Relaxed structures: BeCdSn2As4

One point defect at a time was put into BeCdSn2As4: Be vacancy; Sn vacancy. The perfect cell has 32 atoms. Its lattice was held, and the atoms relaxed.

A neutral Be vacancy in BeCdSn2As4 (I-42m), 32-atom cell, relaxed in r2SCAN (our DFT code):
{"group": "I-4m2", "cell": {"a": 8.345, "c": 22.989}, "sites": [["As", "8i", 0, 0.2031, 0.9444], ["As", "8i", 0, 0.2264, 0.4448], ["As", "8i", 0, 0.2741, 0.6948], ["As", "8i", 0, 0.2774, 0.194], ["Be", "2b", 0, 0, 0.5], ["Be", "2c", 0, 0.5, 0.25], ["Be", "2d", 0, 0.5, 0.75], ["Cd", "4e", 0, 0, 0.2487], ["Cd", "4f", 0, 0.5, 0.5037], ["Sn", "16j", 0.2474, 0.2499, 0.8754]]}

A neutral Be vacancy in BeCdSn2As4 (I-42m), 32-atom cell, relaxed in PBEsol (VASP):
{"group": "I-4m2", "cell": {"a": 8.322, "c": 22.852}, "sites": [["As", "8i", 0, 0.1949, 0.9471], ["As", "8i", 0, 0.2269, 0.4459], ["As", "8i", 0, 0.2752, 0.6945], ["As", "8i", 0, 0.2768, 0.1946], ["Be", "2b", 0, 0, 0.5], ["Be", "2c", 0, 0.5, 0.25], ["Be", "2d", 0, 0.5, 0.75], ["Cd", "4e", 0, 0, 0.2497], ["Cd", "4f", 0, 0.5, 0.5049], ["Sn", "16j", 0.2459, 0.2487, 0.8763]]}

A neutral Sn vacancy in BeCdSn2As4 (I-42m), 32-atom cell, relaxed in r2SCAN (our DFT code):
{"group": "I-4", "cell": {"a": 8.345, "c": 22.989}, "sites": [["As", "8g", 0.0245, 0.2478, 0.181], ["As", "8g", 0.0246, 0.7551, 0.4276], ["As", "8g", 0.0263, 0.2651, 0.6879], ["As", "8g", 0.0273, 0.7476, 0.9313], ["Be", "8g", 0.244, 0.2532, 0.6287], ["Cd", "8g", 0.2419, 0.745, 0.629], ["Sn", "2a", 0, 0, 0], ["Sn", "2b", 0, 0, 0.5], ["Sn", "2c", 0, 0.5, 0.25], ["Sn", "4e", 0, 0, 0.2525], ["Sn", "4f", 0, 0.5, 0.0026]]}

A neutral Sn vacancy in BeCdSn2As4 (I-42m), 32-atom cell, relaxed in PBEsol (VASP):
{"group": "I-4", "cell": {"a": 8.322, "c": 22.852}, "sites": [["As", "8g", 0.0239, 0.2464, 0.1802], ["As", "8g", 0.0256, 0.7452, 0.9309], ["As", "8g", 0.0262, 0.7578, 0.4253], ["As", "8g", 0.027, 0.2804, 0.6933], ["Be", "8g", 0.2414, 0.2567, 0.6297], ["Cd", "8g", 0.2365, 0.7456, 0.6301], ["Sn", "2a", 0, 0, 0], ["Sn", "2b", 0, 0, 0.5], ["Sn", "2c", 0, 0.5, 0.25], ["Sn", "4e", 0, 0, 0.2537], ["Sn", "4f", 0, 0.5, 0.0048]]}
